Relaxed structures: Rb2Se5

One point defect at a time was put into Rb2Se5: Se vacancy (4-fold site); Rb vacancy. The perfect cell has 28 atoms. Its lattice was held, and the atoms relaxed.

Rb2Se5 (C2/m), relaxed in r2SCAN (our DFT code):
{"group": "C2/m", "cell": {"a": 11.06, "b": 8.556, "c": 5.207, "beta": 115.88}, "sites": [["Rb", "4i", 0.1838, 0.5, 0.3612], ["Se", "2a", 0, 0, 0], ["Se", "8j", 0.0787, 0.2256, 0.7423]]}

Rb2Se5 (C2/m), relaxed in OFR2 (VASP):
{"group": "C2/m", "cell": {"a": 10.843, "b": 8.445, "c": 5.149, "beta": 116.89}, "sites": [["Rb", "4i", 0.1824, 0.5, 0.3615], ["Se", "2a", 0, 0, 0], ["Se", "8j", 0.0829, 0.2269, 0.7488]]}

A neutral Se vacancy (4-fold site) in Rb2Se5 (C2/m), 28-atom cell, relaxed in r2SCAN (our DFT code):
{"group": "C2/m", "cell": {"a": 10.414, "b": 17.112, "c": 11.06, "beta": 115.88}, "sites": [["Rb", "4i", 0.1833, 0, 0.2117], ["Rb", "4i", 0.1837, 0, 0.6876], ["Rb", "8j", 0.1738, 0.2528, 0.1884], ["Se", "2b", 0, 0.5, 0], ["Se", "4h", 0, 0.2617, 0.5], ["Se", "8j", 0.1259, 0.1394, 0.4231], ["Se", "8j", 0.129, 0.3895, 0.92], ["Se", "8j", 0.1297, 0.3724, 0.4382], ["Se", "8j", 0.1363, 0.1239, 0.9145]]}

A neutral Se vacancy (4-fold site) in Rb2Se5 (C2/m), 28-atom cell, relaxed in PBEsol (our DFT code):
{"group": "C2/m", "cell": {"a": 10.313, "b": 16.992, "c": 10.746, "beta": 117.51}, "sites": [["Rb", "4i", 0.1851, 0, 0.685], ["Rb", "4i", 0.1902, 0, 0.2154], ["Rb", "8j", 0.1749, 0.2531, 0.1852], ["Se", "2b", 0, 0.5, 0], ["Se", "4h", 0, 0.2583, 0.5], ["Se", "8j", 0.1183, 0.1404, 0.4164], ["Se", "8j", 0.1269, 0.3899, 0.9175], ["Se", "8j", 0.1277, 0.372, 0.4361], ["Se", "8j", 0.1286, 0.1234, 0.9056]]}

A neutral Se vacancy (4-fold site) in Rb2Se5 (C2/m), 28-atom cell, relaxed in OFR2 (VASP):
{"group": "C2/m", "cell": {"a": 10.298, "b": 16.89, "c": 10.843, "beta": 116.89}, "sites": [["Rb", "4i", 0.1837, 0, 0.6863], ["Rb", "4i", 0.1889, 0, 0.2152], ["Rb", "8j", 0.1747, 0.2532, 0.1868], ["Se", "2b", 0, 0.5, 0], ["Se", "4h", 0, 0.2593, 0.5], ["Se", "8j", 0.1206, 0.1394, 0.418], ["Se", "8j", 0.1268, 0.3888, 0.9165], ["Se", "8j", 0.1285, 0.3734, 0.4357], ["Se", "8j", 0.1315, 0.1236, 0.9105]]}

A neutral Rb vacancy in Rb2Se5 (C2/m), 28-atom cell, relaxed in r2SCAN (our DFT code):
27
Lattice="-2.2982 8.556 4.6725 -2.2982 -8.556 4.6725 11.0595 0 0.0591" pbc="T T T"
Se 9.595 -1.911 1.263
Se 9.595 1.911 1.263
Rb 6.72 0 1.779
Rb 7.542 -4.304 3.046
Rb 7.542 4.304 3.046
Se 4.654 -6.248 3.529
Se 4.719 -2.344 3.487
Se -0.862 -1.871 3.465
Se -0.862 1.871 3.465
Se 4.719 2.344 3.487
Se 4.654 6.248 3.529
Se -2.249 0 4.598
Se 3.206 -4.403 4.767
Se 3.206 4.403 4.767
Se 1.83 -6.231 5.904
Se 1.793 -2.366 5.93
Se 7.322 -2.007 5.927
Se 7.322 2.007 5.927
Se 1.793 2.366 5.93
Se 1.83 6.231 5.904
Rb 4.401 0 6.145
Rb -1.049 -4.389 6.452
Rb -1.049 4.389 6.452
Rb -0.323 0 7.595
Se -3.178 -1.936 8.148
Se -3.178 1.936 8.148
Se 6.431 0 9.383

A neutral Rb vacancy in Rb2Se5 (C2/m), 28-atom cell, relaxed in PBEsol (our DFT code):
27
Lattice="-2.3194 8.4958 4.6054 -2.3194 -8.4958 4.6054 10.7454 0 -0.1465" pbc="T T T"
Se 10.718 0 -0.146
Se 9.281 -1.886 1.015
Se 9.281 1.886 1.015
Rb 6.467 0 1.623
Rb 7.299 -4.27 2.823
Rb 7.299 4.27 2.823
Se 4.479 -6.189 3.387
Se 4.521 -2.344 3.378
Se -0.861 -1.874 3.449
Se -0.861 1.874 3.449
Se 4.521 2.344 3.378
Se 4.479 6.189 3.387
Se 3.036 -4.303 4.571
Se -2.278 0 4.565
Se 3.036 4.303 4.571
Se 6.988 -1.963 5.608
Se 6.988 1.963 5.608
Se 1.636 -6.176 5.695
Se 1.612 -2.337 5.69
Se 1.612 2.337 5.69
Se 1.636 6.176 5.695
Rb 4.133 0 5.961
Rb -1.165 -4.335 6.295
Rb -1.165 4.335 6.295
Rb -0.421 0 7.46
Se -3.202 -1.913 8.062
Se -3.202 1.913 8.062

A neutral Rb vacancy in Rb2Se5 (C2/m), 28-atom cell, relaxed in OFR2 (VASP):
27
Lattice="-2.3033 8.4451 4.605 -2.3033 -8.4451 4.605 10.8426 0 -0.0606" pbc="T T T"
Se 9.374 -1.896 1.109
Se 9.374 1.896 1.109
Rb 6.555 0 1.668
Rb 7.38 -4.239 2.899
Rb 7.38 4.239 2.899
Se 4.555 -6.168 3.428
Se 4.593 -2.306 3.411
Se -0.834 -1.867 3.437
Se -0.834 1.867 3.437
Se 4.593 2.306 3.411
Se 4.555 6.168 3.428
Se 3.093 -4.291 4.625
Se -2.258 0 4.552
Se 3.093 4.291 4.625
Se 1.694 -6.156 5.747
Se 1.673 -2.308 5.749
Se 7.084 -1.97 5.693
Se 7.084 1.97 5.693
Se 1.673 2.308 5.749
Se 1.694 6.156 5.747
Rb 4.233 0 6.035
Rb -1.115 -4.307 6.311
Rb -1.115 4.307 6.311
Rb -0.377 0 7.484
Se -3.17 -1.921 8.043
Se -3.17 1.921 8.043
Se 6.208 0 9.14
